Computed properties of FeCoNi6 (P4/mmm)

FeCoNi6 was derived from MnCoNi6 (P4/mmm; itself made from Ni3Fe by substitution) by replacing Mn by Fe.

How was it computed?
The geometry is from PBEsol (VASP, 500 eV cutoff) under symmetry constraints. Values from the machine-learned potential SevenNet-l3i5 follow a separate relaxation.

Computing times, on virtual CPUs of a shared server
Method | k-points | One run
PBEsol (VASP) | 11×11×6 | 3.2 min on 6 CPUs
SevenNet-l3i5 | n/a | 1.3 s on 1 CPU
One run is the wall time to compute the 8-atom cell from scratch, at fixed geometry with those k-points, plus any analysis of its bands, orbitals and charges, which differs between methods.

The density of states is a broadened average over interpolated bands, and can be 20% or more from the value at the Fermi level itself. Bulk FeCoNi6 was computed with parallel spins. At its relaxed geometry under PBEsol, one antiparallel start ends about 45 meV per magnetic atom higher, and no other order was tried.

Where are the atoms?
The crystal is tetragonal (P4/mmm). Its primitive cell in extended XYZ format, in Å:
8
Lattice="0 3.4749 0 0 0 3.4749 6.9595 0 0" pbc="T T T"
Fe 3.48 0 0
Co 0 0 0
Ni 0 1.737 1.737
Ni 1.731 1.737 0
Ni 1.731 0 1.737
Ni 3.48 1.737 1.737
Ni 5.228 1.737 0
Ni 5.228 0 1.737

What does the calculation predict?
Property | PBEsol | SevenNet-l3i5
Formation energy (eV/atom) | −0.024 | −0.031
Spin moment per atom (μB) | 1.04 | n/a
Volume per atom (Å³) | 10.50 | 10.92
Bulk modulus (GPa) | n/a | 202
Density of states at E_F (states/eV per atom) | 1.29 | n/a

It has no band gap in PBEsol, and the states at the Fermi level are mainly Ni d and Co d.

What is known of its stability?
At 0 K, SevenNet-l3i5 finds no imaginary vibration in a supercell of 32 atoms.